FeRu3Pt8 (C2/m)

FeRu3Pt8 was derived from RuPt2 (I4/mmm) by replacing 25% of the Ru by Fe in an ordered pattern.

The geometry is from PBEsol (420 eV cutoff) under symmetry constraints. Values from the machine-learned potential SevenNet-l3i5 and r2SCAN follow a separate relaxation.

Computing times, on virtual CPUs of a shared AMD EPYC server
Method | k-points | One run
PBEsol | 6×6×5 | 2 min on 1 CPU
r2SCAN | 6×6×5 | 85 s on 2 CPUs
SevenNet-l3i5 | n/a | under 1 s on 1 CPU
PBEsol+DMFT (w2dynamics) | 6×6×6 | not given
One run is the wall time to compute the 12-atom cell from scratch, at fixed geometry with those k-points, plus any analysis of its bands, orbitals and charges, which differs between methods. DMFT's k-points and times are for primitive cells, which can have fewer atoms, and one run covers its bands and all the iterations of its loop.

The density of states is a broadened average over interpolated bands, and can be 20% or more from the value at the Fermi level itself. Bulk FeRu3Pt8 was computed with parallel spins. At its relaxed geometry under PBEsol, the lower of two antiparallel starts ends about 95 meV per magnetic atom lower, so the moment, gap and stability given are not the ground state's.

The crystal is monoclinic, C2/m (No. 12), with a = 7.688 Å, b = 7.686 Å, c = 6.138 Å, β = 108.2°. Its sites are Fe 2a (0, 0, 0); Ru 4e (1/4, 1/4, 0), 2b (0, 1/2, 0); Pt 4i (0.329, 0, 0.317), 8j (0.080, 0.250, 0.320), 4i (0.169, 0, 0.679).

At 0 K, PBEsol finds no imaginary vibration at the zone centre.

Property | Method and value
Formation energy (eV/atom) | PBEsol gives −0.048, SevenNet-l3i5 gives −0.027
Spin moment per atom (μB) | PBEsol gives 0.34, r2SCAN gives 0.52
Volume per atom (Å³) | PBEsol gives 14.35, SevenNet-l3i5 gives 14.94
Bulk modulus (GPa) | PBEsol gives 287, SevenNet-l3i5 gives 253
Density of states within 0.4 eV of E_F (states/eV per atom) | PBEsol gives 1.12, r2SCAN gives 0.96
Shear modulus (GPa) | PBEsol gives 125, SevenNet-l3i5 gives 59

It has no band gap in PBEsol, and the states at the Fermi level are mainly Pt d and Ru d. With 8×8×7 k-points in place of 6×6×5, PBEsol gives a spin moment per atom of 0.37 μB. Dynamical mean-field theory (PBEsol+DMFT in w2dynamics; U = 6.6 eV and J = 0.82 eV on Fe d; U = 4.7 eV and J = 0.62 eV on Ru d) describes the paramagnet at 600 K. Such results depend on U and J. The paramagnet is a metal whose carriers scatter off the localised d electrons of Fe, so no mass enhancement is given. It has unscreened d moments of up to 2.9 μB.